Relaxed structures: LaAlTe2

In LaAlTe2, a fraction x of the La atoms was replaced by Gd. Every composition used one cell of 12 atoms with 3 of these sites, and the atoms and the lattice relaxed.

LaAlTe2 (P1), relaxed in PBEsol:
12
Lattice="-1.5257 4.3977 -4.0936 -6.2514 -4.3985 0.0003 -4.7253 4.3987 4.0956" pbc="T T T"
La -7.765 -0.001 -4.086
Al -3.553 2.199 -2.902
Te -6.176 2.199 -2.345
Te -3.036 0 -1.134
Te -9.287 4.398 -1.132
Te -3.036 4.398 -1.133
La -6.239 0 0.009
La -6.238 4.398 0.009
Al -8.279 -2.199 1.192
Al -8.278 2.199 1.193
Te -4.65 2.199 1.749
Te -10.901 2.199 1.75

LaAlTe2 (P1), relaxed in r2SCAN:
12
Lattice="-1.5639 4.424 -4.2377 -6.3589 -4.4244 -0.0174 -4.7949 4.4245 4.2212" pbc="T T T"
Al -3.614 2.212 -2.911
Te -6.264 2.212 -2.473
Te -3.099 0 -1.229
Te -9.457 4.424 -1.245
Te -3.099 4.424 -1.228
La -6.371 0 -0.033
La -6.371 4.424 -0.032
Al -8.409 -2.212 1.31
Al -8.409 2.212 1.31
Te -11.059 2.212 1.748
Te -4.7 2.212 1.765
La -4.807 4.424 4.206

La2GdAl3Te6 (P1), spin-polarized, relaxed in r2SCAN:
12
Lattice="-1.5439 4.3869 -4.1803 -6.3169 -4.384 0.0009 -4.7755 4.3846 4.1765" pbc="T T T"
Al -3.581 2.211 -2.925
Te -6.227 2.149 -2.459
Te -3.034 0.022 -1.175
Te -9.427 4.378 -1.181
Te -3.062 4.376 -1.221
La -6.32 0.002 0.001
Gd -0.04 0.001 0.003
La -6.329 4.384 -0.018
Al -8.348 -2.214 1.274
Al -8.368 2.199 1.311
Te -11.008 2.194 1.771
Te -4.662 2.238 1.798

LaGd2Al3Te6 (P1), spin-polarized, relaxed in r2SCAN:
12
Lattice="-1.5224 4.3452 -4.118 -6.2802 -4.3423 0.0201 -4.7603 4.3429 4.1335" pbc="T T T"
Gd -1.554 4.348 -4.093
Al -3.542 2.168 -2.916
Te -6.166 2.172 -2.363
Te -2.999 0.011 -1.163
Te -3.072 4.325 -1.167
Te -9.325 4.356 -1.111
La -6.28 0.001 0.021
Gd -6.322 4.342 0.023
Al -8.317 -2.189 1.272
Al -8.323 2.195 1.254
Te -10.957 2.13 1.749
Te -4.654 2.216 1.807

GdAlTe2 (P1), spin-polarized, relaxed in PBEsol:
12
Lattice="-1.4619 4.2856 -3.9199 -6.1256 -4.2872 0.0496 -4.6625 4.2871 3.9724" pbc="T T T"
Gd -7.567 -0.002 -3.78
Al -3.496 2.142 -2.968
Te -6.025 2.142 -2.122
Te -2.944 0 -1.021
Te -9.068 4.286 -0.969
Te -2.943 4.286 -1.02
Gd -6.104 -0.001 0.141
Gd -6.104 4.286 0.142
Al -8.159 2.143 1.003
Al -2.034 2.143 0.952
Te -10.688 2.143 1.85
Te -4.562 2.143 1.799

GdAlTe2 (P1), spin-polarized, relaxed in r2SCAN:
12
Lattice="-1.499 4.299 -4.0512 -6.2459 -4.3 0.0389 -4.7463 4.3 4.0921" pbc="T T T"
Gd -1.528 4.299 -4.023
Al -3.528 2.149 -2.877
Te -6.137 2.149 -2.283
Te -3.007 0 -1.112
Te -9.252 4.299 -1.072
Te -3.007 4.299 -1.111
Gd -6.275 0 0.068
Gd -6.275 4.299 0.069
Al -8.274 2.15 1.215
Al -2.029 2.15 1.175
Te -10.884 2.149 1.808
Te -4.638 2.15 1.769
